In2Al3BN6 (Cm)

This crystal was built from Ga2Al3BN6 (Cm; itself made from AlN by substitution) by replacing Ga by In.

Method
PBE: plane-wave DFT, gave the structure
PBE0: hybrid DFT, at the PBE geometry
PET-MAD-S 1.6: machine-learned potential, relaxed for itself

Computing times, on virtual CPUs of a shared Intel Xeon (Granite Rapids) server
Method | k-points | One run
PBE | 9×9×4 | 2.6 min on 1 CPU
r2SCAN | 9×9×4 | 2.6 min on 1 CPU
PBE0 | 5×5×2 | 7.5 min on 1 CPU
PET-MAD-S 1.6 | n/a | under 1 s on 1 CPU
One run is the wall time to compute the 12-atom cell from scratch, at fixed geometry with those k-points, plus any analysis of its bands, orbitals and charges, which differs between methods.

A machine-learned potential finds that this structure, once disturbed, distorts and gains at least 50 meV per atom.

Structure
The crystal is monoclinic (Cm). Its primitive cell in POSCAR format:
In2Al3BN6
1.0
5.8544 -1.5819 -0.0378
5.8544 1.5819 -0.0378
-1.9359 0 7.4168
B N Al In
1 6 3 2
Direct
0.5516 0.5516 0.0971
0.7517 0.7517 0.6265
0.9927 0.9927 0.6259
0.0578 0.0578 0.2196
0.361 0.361 0.303
0.4231 0.4231 0.949
0.6726 0.6726 0.0244
0.9471 0.9471 0.368
0.2761 0.2761 0.0652
0.8977 0.8977 0.792
0.6064 0.6064 0.7347
0.2223 0.2223 0.4346

Al has 4 N at 1.84 to 2.13 Å; In has 4 N at 2.08 to 2.19 Å; B has 4 N at 1.63 to 1.83 Å.

Stability
At 0 K, PET-MAD-S 1.6 finds it unstable, with imaginary vibration at the zone centre (down to 309i cm⁻¹).

Properties
Property | PBE | PBE0 | PET-MAD-S 1.6
Band gap (eV) | 1.59 | 3.47 | n/a
Formation energy (eV/atom) | −0.544 | n/a | −0.786
Volume per atom (Å³) | 11.43 | n/a | 11.16
Harmonic-mean electron mass (m_e) | 0.231 | n/a | n/a

In PBE the gap is indirect; the valence edge is mainly N p.